Relaxed structures: Pt2Ni2Cd3Sn3

In Pt2Ni2Cd3Sn3, a fraction x of the Pt atoms was replaced by Ag. Every composition used one cell of 10 atoms with 2 of these sites, and the atoms and the lattice relaxed.

Pt2Ni2Cd3Sn3 (Pm), relaxed in r2SCAN:
{"group": "Pm", "cell": {"a": 5.453, "b": 4.44, "c": 7.805, "beta": 90.15}, "sites": [["Cd", "1a", 0.9961, 0, 0.9996], ["Cd", "1b", 0.3382, 0.5, 0.1544], ["Cd", "1b", 0.664, 0.5, 0.8599], ["Ni", "1a", 0.8522, 0, 0.6481], ["Ni", "1b", 0.8443, 0.5, 0.188], ["Pt", "1a", 0.1562, 0, 0.3554], ["Pt", "1b", 0.1605, 0.5, 0.8116], ["Sn", "1a", 0.3784, 0, 0.675], ["Sn", "1a", 0.6446, 0, 0.3069], ["Sn", "1b", 0.9654, 0.5, 0.5012]]}

AgPtNi2Cd3Sn3 (Pm), relaxed in r2SCAN:
{"group": "Pm", "cell": {"a": 5.435, "b": 4.463, "c": 7.935, "beta": 90.52}, "sites": [["Ag", "1b", 0.1591, 0.5, 0.8198], ["Cd", "1a", 0.9891, 0, 0.0031], ["Cd", "1b", 0.3327, 0.5, 0.1606], ["Cd", "1b", 0.6611, 0.5, 0.8609], ["Ni", "1a", 0.8798, 0, 0.6563], ["Ni", "1b", 0.8385, 0.5, 0.1845], ["Pt", "1a", 0.1548, 0, 0.3572], ["Sn", "1a", 0.3957, 0, 0.6641], ["Sn", "1a", 0.6423, 0, 0.2963], ["Sn", "1b", 0.9468, 0.5, 0.4972]]}

Ag2Ni2Cd3Sn3 (Pm), relaxed in r2SCAN:
{"group": "Pm", "cell": {"a": 5.483, "b": 4.488, "c": 8.045, "beta": 90.36}, "sites": [["Ag", "1a", 0.1513, 0, 0.3496], ["Ag", "1b", 0.1659, 0.5, 0.8139], ["Cd", "1a", 0.9837, 0, 0.9982], ["Cd", "1b", 0.333, 0.5, 0.1522], ["Cd", "1b", 0.6674, 0.5, 0.8689], ["Ni", "1a", 0.8945, 0, 0.6593], ["Ni", "1b", 0.8457, 0.5, 0.1921], ["Sn", "1a", 0.4076, 0, 0.6699], ["Sn", "1a", 0.6406, 0, 0.29], ["Sn", "1b", 0.9105, 0.5, 0.506]]}
